Computed properties of CoNiCu2 (P4mm)

The starting structure is that of Co (Fm-3m), with 1/2 of the Co replaced by Cu and 1/4 of the Co replaced by Ni in one ordered arrangement.

The geometry is from PBEsol (VASP, 500 eV cutoff) under symmetry constraints. Single-point runs followed with SCAN (VASP). Values from the machine-learned potential MACE-MPA-0 follow a separate relaxation.

Computing times, on virtual CPUs of a shared server
Method | k-points | One run
PBEsol (VASP) | 15×15×5 | 3 min on 1 CPU
SCAN (VASP) | 15×15×5 | 14 min on 2 CPUs
MACE-MPA-0 | n/a | under 1 s on 1 CPU
One run is the wall time to compute the 4-atom cell from scratch, at fixed geometry with those k-points, plus any analysis of its bands, orbitals and charges, which differs between methods.

The plasma energy is the unscreened one, from the bands' slopes on the Fermi surface, which was sampled on a fine grid of its own, and not on the k-mesh. It is not the plasmon's energy, which is shifted by transitions between bands. Among metals that have been measured, Drude fits to optical data mostly come within 10% of such values for simple and noble metals. They are up to about 40% lower for transition metals and their compounds, and lower still for strongly correlated ones. The mean over directions is a root mean square. Bulk CoNiCu2 was computed with parallel spins. At its relaxed geometry under PBEsol, the lower of two antiparallel starts ends within 15 meV per magnetic atom, so the true order is left open.

Tetragonal, P4mm (No. 99), with a = 2.476 Å, c = 7.076 Å
Co 1a (0, 0, 0.991)
Ni 1b (1/2, 1/2, 0.758)
Cu 1a (0, 0, 0.505), 1b (1/2, 1/2, 0.247)

Formation energy (eV/atom): PBEsol gives 0.047, MACE-MPA-0 gives 0.037
Spin moment per atom (μB): PBEsol gives 0.50, SCAN gives 0.58
Volume per atom (Å³): PBEsol gives 10.84, MACE-MPA-0 gives 11.46
Drude plasma energy (mean over directions), in eV: PBEsol gives 5.83

It has no band gap in PBEsol, and the states at the Fermi level are mainly Co d and Ni d.

At 0 K, MACE-MPA-0 finds no imaginary vibration in a supercell of 64 atoms. In PBEsol it is unstable against its elements.